Relaxed structures: Mo4Se5S3

A uniaxial stress strained Mo4Se5S3 along [010]. Positive strain is tensile. Indices refer to the conventional cell of the ordered crystal (Cm). On the hexagonal axes of the simpler crystal in which Se and S aren't told apart, [010] is of the type <11-20>. The atoms and the rest of the lattice relaxed, so that the only stress is the imposed one.

Mo4Se5S3 (Cm), relaxed in LDA (CP2K):
{"group": "Cm", "cell": {"a": 11.13, "b": 6.431, "c": 7.312, "beta": 121.01}, "sites": [["Mo", "2a", 0.0009, 0, 0.0028], ["Mo", "2a", 0.4999, 0, 0.0036], ["Mo", "4b", 0.2517, 0.2475, 0.0032], ["S", "2a", 0.0863, 0, 0.7629], ["S", "4b", 0.499, 0.2504, 0.2436], ["Se", "2a", 0.078, 0.5, 0.7366], ["Se", "2a", 0.2588, 0.5, 0.2701], ["Se", "2a", 0.259, 0, 0.2741], ["Se", "4b", 0.3258, 0.2499, 0.7322]]}

Mo4Se5S3 (Cm), -1% uniaxial strain along [010], relaxed in r2SCAN+D3(BJ) (VASP):
{"group": "Cm", "cell": {"a": 11.286, "b": 6.441, "c": 7.479, "beta": 120.85}, "sites": [["Mo", "2a", 0.0011, 0, 0.0026], ["Mo", "2a", 0.4999, 0, 0.0031], ["Mo", "4b", 0.252, 0.2477, 0.0031], ["S", "2a", 0.0877, 0, 0.7682], ["S", "4b", 0.4975, 0.2505, 0.2385], ["Se", "2a", 0.0794, 0.5, 0.7427], ["Se", "2a", 0.2567, 0.5, 0.2639], ["Se", "2a", 0.2573, 0, 0.2679], ["Se", "4b", 0.3275, 0.25, 0.7382]]}

Mo4Se5S3 (Cm), -1% uniaxial strain along [010], relaxed in rev-vdW-DF2 (VASP):
{"group": "Cm", "cell": {"a": 11.284, "b": 6.441, "c": 7.484, "beta": 120.87}, "sites": [["Mo", "2a", 0.0001, 0.5, 0.0035], ["Mo", "2a", 0.0011, 0, 0.0028], ["Mo", "4b", 0.252, 0.2477, 0.0031], ["S", "2a", 0.0868, 0, 0.7659], ["S", "4b", 0.4983, 0.2505, 0.2407], ["Se", "2a", 0.0783, 0.5, 0.7397], ["Se", "2a", 0.258, 0.5, 0.267], ["Se", "2a", 0.2583, 0, 0.2706], ["Se", "4b", 0.3264, 0.2499, 0.7354]]}

Mo4Se5S3 (Cm), -1% uniaxial strain along [010], relaxed in LDA (CP2K):
{"group": "Cm", "cell": {"a": 11.155, "b": 6.367, "c": 7.342, "beta": 121.13}, "sites": [["Mo", "2a", 0.0002, 0.5, 0.0036], ["Mo", "2a", 0.0012, 0, 0.0028], ["Mo", "4b", 0.252, 0.2477, 0.0032], ["S", "2a", 0.0859, 0, 0.763], ["S", "4b", 0.4993, 0.2505, 0.2436], ["Se", "2a", 0.0773, 0.5, 0.7365], ["Se", "2a", 0.2591, 0.5, 0.2702], ["Se", "2a", 0.2594, 0, 0.2739], ["Se", "4b", 0.3252, 0.2499, 0.7322]]}

Mo4Se5S3 (Cm), -0.5% uniaxial strain along [010], relaxed in r2SCAN+D3(BJ) (VASP):
{"group": "Cm", "cell": {"a": 11.272, "b": 6.473, "c": 7.466, "beta": 120.8}, "sites": [["Mo", "2a", 0.001, 0, 0.0027], ["Mo", "2a", 0.4998, 0, 0.0031], ["Mo", "4b", 0.2519, 0.2476, 0.0031], ["S", "2a", 0.0879, 0, 0.7682], ["S", "4b", 0.4974, 0.2505, 0.2384], ["Se", "2a", 0.0797, 0.5, 0.7428], ["Se", "2a", 0.2566, 0.5, 0.2639], ["Se", "2a", 0.2572, 0, 0.2679], ["Se", "4b", 0.3277, 0.2499, 0.7382]]}

Mo4Se5S3 (Cm), -0.5% uniaxial strain along [010], relaxed in rev-vdW-DF2 (VASP):
{"group": "Cm", "cell": {"a": 11.271, "b": 6.473, "c": 7.469, "beta": 120.78}, "sites": [["Mo", "2a", 0.001, 0, 0.0028], ["Mo", "2a", 0.5, 0, 0.0035], ["Mo", "4b", 0.2519, 0.2476, 0.0031], ["S", "2a", 0.0871, 0, 0.766], ["S", "4b", 0.4981, 0.2505, 0.2407], ["Se", "2a", 0.0787, 0.5, 0.7398], ["Se", "2a", 0.2577, 0.5, 0.2669], ["Se", "2a", 0.2581, 0, 0.2707], ["Se", "4b", 0.3268, 0.2499, 0.7354]]}

Mo4Se5S3 (Cm), -0.5% uniaxial strain along [010], relaxed in LDA (CP2K):
{"group": "Cm", "cell": {"a": 11.143, "b": 6.399, "c": 7.328, "beta": 121.09}, "sites": [["Mo", "2a", 0.0001, 0.5, 0.0036], ["Mo", "2a", 0.001, 0, 0.0028], ["Mo", "4b", 0.2519, 0.2476, 0.0032], ["S", "2a", 0.086, 0, 0.7629], ["S", "4b", 0.4992, 0.2505, 0.2436], ["Se", "2a", 0.0776, 0.5, 0.7366], ["Se", "2a", 0.259, 0.5, 0.2702], ["Se", "2a", 0.2593, 0, 0.274], ["Se", "4b", 0.3254, 0.2499, 0.7322]]}

Mo4Se5S3 (Cm), +0.5% uniaxial strain along [010], relaxed in r2SCAN+D3(BJ) (VASP):
{"group": "Cm", "cell": {"a": 11.245, "b": 6.538, "c": 7.439, "beta": 120.65}, "sites": [["Mo", "2a", 0.0007, 0, 0.0027], ["Mo", "2a", 0.4996, 0, 0.0031], ["Mo", "4b", 0.2516, 0.2475, 0.0031], ["S", "2a", 0.0884, 0, 0.7683], ["S", "4b", 0.4969, 0.2504, 0.2382], ["Se", "2a", 0.0804, 0.5, 0.743], ["Se", "2a", 0.2562, 0.5, 0.2637], ["Se", "2a", 0.2568, 0, 0.2679], ["Se", "4b", 0.3284, 0.2499, 0.7383]]}

Mo4Se5S3 (Cm), +0.5% uniaxial strain along [010], relaxed in rev-vdW-DF2 (VASP):
{"group": "Cm", "cell": {"a": 11.245, "b": 6.538, "c": 7.442, "beta": 120.67}, "sites": [["Mo", "2a", 0.0007, 0, 0.0028], ["Mo", "2a", 0.4997, 0, 0.0035], ["Mo", "4b", 0.2516, 0.2475, 0.0031], ["S", "2a", 0.0876, 0, 0.766], ["S", "4b", 0.4978, 0.2505, 0.2405], ["Se", "2a", 0.0793, 0.5, 0.7399], ["Se", "2a", 0.2575, 0.5, 0.2668], ["Se", "2a", 0.2578, 0, 0.2707], ["Se", "4b", 0.3273, 0.2499, 0.7355]]}

Mo4Se5S3 (Cm), +0.5% uniaxial strain along [010], relaxed in LDA (CP2K):
{"group": "Cm", "cell": {"a": 11.117, "b": 6.463, "c": 7.297, "beta": 120.95}, "sites": [["Mo", "2a", 0.0007, 0, 0.0028], ["Mo", "2a", 0.4998, 0, 0.0036], ["Mo", "4b", 0.2516, 0.2474, 0.0032], ["S", "2a", 0.0866, 0, 0.7629], ["S", "4b", 0.4988, 0.2504, 0.2435], ["Se", "2a", 0.0783, 0.5, 0.7367], ["Se", "2a", 0.2586, 0.5, 0.2701], ["Se", "2a", 0.2589, 0, 0.2742], ["Se", "4b", 0.3261, 0.2499, 0.7321]]}

Mo4Se5S3 (Cm), +1% uniaxial strain along [010], relaxed in r2SCAN+D3(BJ) (VASP):
{"group": "Cm", "cell": {"a": 11.231, "b": 6.571, "c": 7.425, "beta": 120.58}, "sites": [["Mo", "2a", 0.0006, 0, 0.0027], ["Mo", "2a", 0.4994, 0, 0.0032], ["Mo", "4b", 0.2515, 0.2474, 0.0031], ["S", "2a", 0.0887, 0, 0.7683], ["S", "4b", 0.4968, 0.2504, 0.2382], ["Se", "2a", 0.0807, 0.5, 0.743], ["Se", "2a", 0.2561, 0.5, 0.2636], ["Se", "2a", 0.2566, 0, 0.2679], ["Se", "4b", 0.3287, 0.2499, 0.7383]]}

Mo4Se5S3 (Cm), +1% uniaxial strain along [010], relaxed in rev-vdW-DF2 (VASP):
{"group": "Cm", "cell": {"a": 11.232, "b": 6.571, "c": 7.428, "beta": 120.6}, "sites": [["Mo", "2a", 0.0006, 0, 0.0028], ["Mo", "2a", 0.4996, 0, 0.0035], ["Mo", "4b", 0.2514, 0.2474, 0.0031], ["S", "2a", 0.0878, 0, 0.766], ["S", "4b", 0.4976, 0.2505, 0.2405], ["Se", "2a", 0.0796, 0.5, 0.74], ["Se", "2a", 0.2573, 0.5, 0.2667], ["Se", "2a", 0.2576, 0, 0.2708], ["Se", "4b", 0.3277, 0.2498, 0.7355]]}

Mo4Se5S3 (Cm), +1% uniaxial strain along [010], relaxed in LDA (CP2K):
{"group": "Cm", "cell": {"a": 11.104, "b": 6.496, "c": 7.281, "beta": 120.89}, "sites": [["Mo", "2a", 0.0006, 0, 0.0028], ["Mo", "2a", 0.4997, 0, 0.0036], ["Mo", "4b", 0.2514, 0.2473, 0.0032], ["S", "2a", 0.0868, 0, 0.7629], ["S", "4b", 0.4987, 0.2504, 0.2435], ["Se", "2a", 0.0787, 0.5, 0.7367], ["Se", "2a", 0.2585, 0.5, 0.2701], ["Se", "2a", 0.2587, 0, 0.2743], ["Se", "4b", 0.3264, 0.2498, 0.7321]]}

Mo4Se5S3 (Cm), +1% uniaxial strain along [010], other dimensions held, relaxed in r2SCAN+D3(BJ) (VASP):
{"group": "Cm", "cell": {"a": 11.259, "b": 6.571, "c": 7.452, "beta": 120.72}, "sites": [["Mo", "2a", 0.0006, 0, 0.0027], ["Mo", "2a", 0.4995, 0, 0.0031], ["Mo", "4b", 0.2516, 0.2474, 0.0031], ["S", "2a", 0.0885, 0, 0.769], ["S", "4b", 0.4969, 0.2504, 0.2375], ["Se", "2a", 0.0805, 0.5, 0.7438], ["Se", "2a", 0.2562, 0.5, 0.2629], ["Se", "2a", 0.2568, 0, 0.2672], ["Se", "4b", 0.3284, 0.2499, 0.739]]}

Mo4Se5S3 (Cm), +1% uniaxial strain along [010], other dimensions held, relaxed in rev-vdW-DF2 (VASP):
{"group": "Cm", "cell": {"a": 11.258, "b": 6.571, "c": 7.457, "beta": 120.75}, "sites": [["Mo", "2a", 0.0006, 0, 0.0028], ["Mo", "2a", 0.4996, 0, 0.0035], ["Mo", "4b", 0.2515, 0.2474, 0.0031], ["S", "2a", 0.0876, 0, 0.7668], ["S", "4b", 0.4978, 0.2504, 0.2397], ["Se", "2a", 0.0794, 0.5, 0.7408], ["Se", "2a", 0.2575, 0.5, 0.266], ["Se", "2a", 0.2578, 0, 0.2701], ["Se", "4b", 0.3274, 0.2498, 0.7362]]}

Mo4Se5S3 (Cm), +1% uniaxial strain along [010], other dimensions held, relaxed in LDA (CP2K):
{"group": "Cm", "cell": {"a": 11.131, "b": 6.496, "c": 7.315, "beta": 121.06}, "sites": [["Mo", "2a", 0.0006, 0, 0.0028], ["Mo", "2a", 0.4997, 0, 0.0035], ["Mo", "4b", 0.2515, 0.2473, 0.0032], ["S", "2a", 0.0866, 0, 0.7638], ["S", "4b", 0.499, 0.2504, 0.2427], ["Se", "2a", 0.0783, 0.5, 0.7376], ["Se", "2a", 0.2587, 0.5, 0.2693], ["Se", "2a", 0.2591, 0, 0.2735], ["Se", "4b", 0.326, 0.2499, 0.7328]]}
